GdYO2 (R3m)

The starting structure is that of GdO (F-43m), with half of the Gd replaced by Y in one ordered arrangement. The last PBE run on this cell left a force of 0.13 eV/Å, so it isn't at rest in the electronic state that this run found.

Method
We optimised the atoms and lattice with plane-wave PBE in VASP, keeping the symmetry. We then ran r2SCAN+rVV10 (VASP) on the result. For comparison we relaxed it with the machine-learned potential MACE-MPA-0.

Computing times, on virtual CPUs of a shared server
Method | k-points | One run
PBE (VASP) | 11×11×11 | not given
revPBE (FLEUR) | 11×11×11 | 9.7 min on 8 CPUs
r2SCAN+rVV10 (VASP) | 11×11×11 | not given
MACE-MPA-0 | n/a | under 1 s on 1 CPU
One run is the wall time to compute the 4-atom cell from scratch, at fixed geometry with those k-points, plus any analysis of its bands, orbitals and charges, which differs between methods.

The density of states is a broadened average over interpolated bands, and can be 20% or more from the value at the Fermi level itself. The orbitals' densities at the program's own Fermi level add up to more than the PBE density of states. Two such values in three are over 10% too low, and some by half. PBE often misses the gap of magnetic compounds like this one. PBE: Without U the 4f levels lie too near the Fermi level. r2SCAN+rVV10: Without U the 4f levels lie too near the Fermi level. The Fermi velocity is from interpolated bands, which at times puts it 10 to 20% too low. The spins were started parallel, and another order may lie lower.

Structure
data_GdYO2
_symmetry_space_group_name_H-M 'R3m'
_symmetry_Int_Tables_number 160
_cell_length_a 3.776
_cell_length_b 3.776
_cell_length_c 18.488
_cell_angle_alpha 90
_cell_angle_beta 90
_cell_angle_gamma 120
loop_
_atom_site_label
_atom_site_fract_x
_atom_site_fract_y
_atom_site_fract_z
O1 0 0 0.8791
O2 0 0 0.3694
Y1 0 0 0.0017
Gd1 0 0 0.4998

Properties
Property | Method and value
Formation energy (eV/atom) | PBE gives −2.723, MACE-MPA-0 gives −2.847
Spin moment per atom (μB) | PBE gives 2.11, r2SCAN+rVV10 gives 1.97
Volume per atom (Å³) | PBE gives 19.03, MACE-MPA-0 gives 19.23
Bulk modulus (GPa) | MACE-MPA-0 gives 83
Density of states at E_F (states/eV per atom) | PBE gives 0.78, r2SCAN+rVV10 gives 0.87
Mean Fermi velocity (10⁵ m/s) | PBE gives 1.6, r2SCAN+rVV10 gives 1.9

It has no band gap in PBE, and the states at the Fermi level are mainly Gd f.

Stability
At 0 K, MACE-MPA-0 finds no imaginary vibration in a supercell of 32 atoms.